Hexagonal Ti4AlCN2 from first principles

The starting structure is a calculated one, made by putting other elements into a structure from the Materials Project or the Crystallography Open Database and relaxing it with the learned potential PET-OMat.

r2SCAN: meta-GGA DFT (our DFT code), gave the structure
PBEsol: plane-wave DFT (our DFT code), relaxed for itself
PET-MAD-S 1.6: machine-learned potential, relaxed for itself
mTASK: meta-GGA DFT (VASP), at the r2SCAN geometry

Computing times, on virtual CPUs of a shared AMD EPYC server
Method | k-points | One run
r2SCAN (our DFT code) | 12×12×2 | 65 s on 1 CPU
r2SCAN (VASP) | 12×12×2 | not given
PBEsol (our DFT code) | 12×12×2 | 34 s on 1 CPU
r2SCAN (our DFT code, second run) | 12×12×2 | 55 s on 2 CPUs
mTASK (VASP) | 12×12×2 | not given
HISS (our DFT code) | 11×11×2 | 37 s on 8 CPUs
HSE06 (our DFT code) | 11×11×2 | 43 s on 8 CPUs
PET-MAD-S 1.6 | n/a | under 1 s on 1 CPU
One run is the wall time to compute the 16-atom cell from scratch, at fixed geometry with those k-points, plus any analysis of its bands, orbitals and charges, which differs between methods.

The formation energy's elemental references include diamond-cubic C. mTASK is a more strongly nonlocal form of the meta-GGA TASK, made for the gaps of low-dimensional materials. The density of states is a broadened average over interpolated bands, and can be 20% or more from the value at the Fermi level itself. The k-mesh alone can make changes of about 3% in the density of states, so its trend here is hardly resolved.

data_Ti4AlCN2
_symmetry_space_group_name_H-M 'P63/mmc'
_symmetry_Int_Tables_number 194
_cell_length_a 3.004
_cell_length_b 3.004
_cell_length_c 23.44
_cell_angle_alpha 90
_cell_angle_beta 90
_cell_angle_gamma 120
loop_
_atom_site_label
_atom_site_fract_x
_atom_site_fract_y
_atom_site_fract_z
C1 0 0 0
N1 0.6667 0.3333 0.1069
Al1 0.3333 0.6667 0.25
Ti1 0 0 0.1551
Ti2 0.3333 0.6667 0.0527

Formation energy (eV/atom): r2SCAN gives −1.418, PBEsol gives −1.377, PET-MAD-S 1.6 gives −1.444
Bulk modulus (GPa): PBEsol gives 203, PET-MAD-S 1.6 gives 182
Density of states within 0.4 eV of E_F (states/eV per atom): r2SCAN gives 0.39, PBEsol gives 0.41, mTASK gives 0.35
Shear modulus (GPa): PBEsol gives 149, PET-MAD-S 1.6 gives 146

At 0 K, PBEsol finds no imaginary vibration at the zone centre.